Relaxed structures: ZrFe5Ga7

One point defect at a time was put into ZrFe5Ga7: Ga vacancy (next to 6 Fe, 7 Ga and 1 Zr); Ga vacancy (next to 4 Fe and 6 Ga). The perfect cell has 26 atoms. Its lattice was held, and the atoms relaxed.

ZrFe5Ga7 (C2), spin-polarized, relaxed in r2SCAN:
{"group": "C2", "cell": {"a": 9.926, "b": 8.545, "c": 5.031, "beta": 120.45}, "sites": [["Fe", "2b", 0, 0.7656, 0.5], ["Fe", "4c", 0.2492, 0.255, 0.9967], ["Fe", "4c", 0.2492, 0.2549, 0.5015], ["Ga", "2a", 0, 0.3412, 0], ["Ga", "2a", 0, 0.673, 0], ["Ga", "2b", 0, 0.2349, 0.5], ["Ga", "4c", 0.1633, 0.5114, 0.6634], ["Ga", "4c", 0.1968, 0.9988, 0.6965], ["Zr", "2a", 0, 0.0013, 0]]}

ZrFe5Ga7 (started in C2), spin-polarized, relaxed in PBEsol (doubtful: it relaxed to a cell whose proportions differ from the given one's by over 8%):
{"group": "Imm2", "cell": {"a": 4.947, "b": 8.464, "c": 8.406}, "sites": [["Fe", "2b", 0, 0.5, 0.2645], ["Fe", "8e", 0.2467, 0.252, 0.7557], ["Ga", "2a", 0, 0, 0.3422], ["Ga", "2a", 0, 0, 0.6717], ["Ga", "2b", 0, 0.5, 0.733], ["Ga", "4d", 0, 0.3051, 0.4979], ["Ga", "4d", 0, 0.3364, 0.0134], ["Zr", "2a", 0, 0, 0.9997]]}

A neutral Ga vacancy (next to 6 Fe, 7 Ga and 1 Zr) in ZrFe5Ga7 (C2), 26-atom cell, spin-polarized, relaxed in r2SCAN:
25
Lattice="-2.5156 4.2784 -4.2726 2.5156 -4.2784 -4.2726 -7.5467 -4.2784 4.2726" pbc="T T T"
Fe -3.76 -2.129 -6.327
Fe -1.272 -2.126 -6.327
Fe -1.267 2.14 -6.326
Ga 0 0 -6.008
Zr -2.516 -4.278 -4.196
Ga -5.028 -2.581 -4.25
Ga -0.008 -2.518 -4.232
Ga -2.475 -1.366 -4.126
Ga -2.469 1.396 -4.128
Ga -5.031 0 -2.738
Ga -4.99 -4.286 -2.243
Ga -0.041 -4.271 -2.243
Fe -6.28 -6.419 -2.053
Fe -3.775 -6.415 -2.058
Fe -6.275 -2.152 -2.054
Fe -3.786 -2.149 -2.055
Fe -1.256 -2.141 -2.058
Fe -7.536 -0.01 -1.973
Fe -2.526 0.01 -1.973
Ga -2.516 -4.278 -1.293
Zr 0 0 -0.561
Ga -7.539 -1.761 0.04
Ga -2.519 -1.698 0.023
Ga -5.078 -5.674 0.145
Ga -5.071 -2.913 0.147

A neutral Ga vacancy (next to 6 Fe, 7 Ga and 1 Zr) in ZrFe5Ga7 (C2), 26-atom cell, spin-polarized, relaxed in PBEsol (doubtful: it relaxed to a cell whose proportions differ from the given one's by over 8%):
25
Lattice="-2.4735 4.2318 -4.2029 2.4735 -4.2318 -4.2029 -7.4205 -4.2318 4.2029" pbc="T T T"
Fe -3.689 -2.111 -6.221
Fe -1.268 -2.105 -6.197
Fe -1.268 2.1 -6.197
Ga 0 0 -5.946
Zr -2.473 -4.232 -4.179
Ga -4.952 -2.579 -4.187
Ga 0.002 -2.471 -4.152
Ga -2.44 -1.356 -4.028
Ga -2.438 1.41 -4.025
Ga -4.947 0 -2.734
Ga -4.903 -4.233 -2.202
Ga -0.044 -4.231 -2.203
Fe -6.153 -6.332 -1.994
Fe -3.724 -6.331 -2.015
Fe -6.152 -2.127 -1.994
Fe -3.731 -2.12 -2.018
Fe -1.223 -2.133 -2.015
Fe -7.403 -0.02 -1.935
Fe -2.491 0.02 -1.935
Ga -2.473 -4.232 -1.281
Zr 0 0 -0.708
Ga -2.469 -1.653 0.016
Ga -7.422 -1.76 0.051
Ga -4.983 -5.642 0.178
Ga -4.98 -2.875 0.175

A neutral Ga vacancy (next to 4 Fe and 6 Ga) in ZrFe5Ga7 (C2), 26-atom cell, spin-polarized, relaxed in r2SCAN:
25
Lattice="-2.5156 4.2784 -4.2726 2.5156 -4.2784 -4.2726 -7.5467 -4.2784 4.2726" pbc="T T T"
Fe -3.788 -2.132 -6.352
Fe -1.261 -2.128 -6.365
Zr 2.438 -4.245 -4.274
Ga -0.007 -2.537 -4.269
Ga -5.027 -2.816 -4.169
Ga -2.572 -1.411 -4.177
Ga -2.459 1.411 -4.177
Ga -5.033 0.01 -2.802
Ga 0.002 -0.01 -2.802
Ga 0 -4.278 -2.226
Fe -6.265 -6.428 -2.085
Fe -3.788 -6.447 -2.08
Fe -1.255 -2.15 -2.092
Fe -8.79 -2.147 -2.079
Fe -6.275 -2.11 -2.08
Fe -3.798 -2.128 -2.085
Fe -7.547 0 -2.008
Fe -2.516 0 -1.989
Ga -7.296 -4.261 -1.438
Ga -2.767 -4.296 -1.438
Ga -4.988 -5.62 0.017
Ga -5.074 -2.937 0.017
Ga -2.509 -1.741 0.004
Zr -4.954 -0.033 -0.001
Ga -7.551 -1.462 0.104

A neutral Ga vacancy (next to 4 Fe and 6 Ga) in ZrFe5Ga7 (C2), 26-atom cell, spin-polarized, relaxed in PBEsol (doubtful: it relaxed to a cell whose proportions differ from the given one's by over 8%):
25
Lattice="-2.4735 4.2318 -4.2029 2.4735 -4.2318 -4.2029 -7.4205 -4.2318 4.2029" pbc="T T T"
Fe -1.256 -2.107 -6.258
Fe -3.725 -2.106 -6.234
Ga -0.001 -2.528 -4.206
Ga -4.948 -2.79 -4.079
Ga -2.526 -1.405 -4.087
Ga -2.421 1.405 -4.087
Ga -4.954 0.025 -2.788
Ga 0.007 -0.025 -2.788
Ga 0 -4.232 -2.182
Fe -1.217 -2.125 -2.055
Fe -6.134 -6.388 -2.04
Fe -3.732 -6.399 -2.026
Fe -8.642 -2.126 -2.031
Fe -6.162 -2.064 -2.026
Fe -3.76 -2.075 -2.04
Fe -7.42 0 -1.959
Fe -2.473 0 -1.958
Ga -7.154 -4.226 -1.462
Ga -2.74 -4.238 -1.462
Ga -4.897 -5.575 0.041
Ga -4.997 -2.889 0.041
Ga -2.472 -1.703 -0.003
Zr -4.876 -0.028 -0.043
Zr -0.071 0.028 -0.043
Ga -7.42 -1.442 0.124
